Crystal record: SrAuZn2Sn (I4mm)

The starting structure is a calculated one from the Open Quantum Materials Database.

Method
We optimised the atoms and lattice with plane-wave r2SCAN in our DFT code, keeping the symmetry. For comparison we relaxed it with PBEsol (our DFT code), the machine-learned potential PET-OMat-S and the hybrid HSE06 (our DFT code).

Computing times, on virtual CPUs of a shared AMD EPYC server
Method | k-points | One run
r2SCAN (our DFT code) | 9×9×9 | 80 s on 1 CPU
r2SCAN (VASP) | 9×9×9 | not given
PBEsol (our DFT code) | 9×9×9 | 43 s on 1 CPU
r2SCAN+SOC (our DFT code) | 9×9×9 | 3.4 min on 1 CPU
TASK (VASP) | 9×9×9 | not given
HSEsol (our DFT code) | 9×9×9 | 64 s on 8 CPUs
HSE06 (our DFT code) | 9×9×9 | 56 s on 8 CPUs
PET-OMat-S | n/a | under 1 s on 1 CPU
One run is the wall time to compute the 5-atom cell from scratch, at fixed geometry with those k-points, plus any analysis of its bands, orbitals and charges, which differs between methods.

HSE06 tends to make a metal's bands too wide and its moments too large, so a GGA is often nearer to measurement. The density of states is a broadened average over interpolated bands, and can be 20% or more from the value at the Fermi level itself.

Properties
Property | r2SCAN | PBEsol | PET-OMat-S | HSE06
Formation energy (eV/atom) | −0.493 | −0.454 | −0.445 | −0.457
Bulk modulus (GPa) | n/a | 66 | 53 | 60
Density of states within 0.4 eV of E_F (states/eV per atom) | 0.35 | 0.38 | n/a | 0.32
Shear modulus (GPa) | n/a | n/a | 14 | 23

Stability
At 0 K, PBEsol finds no imaginary vibration at the zone centre.

Structure
The crystal is tetragonal, I4mm (No. 107), with a = 4.482 Å, c = 11.276 Å. Its sites are Zn 4b (0, 1/2, 0.2597); Sr 2a (0, 0, 0.9999); Sn 2a (0, 0, 0.6236); Au 2a (0, 0, 0.3799).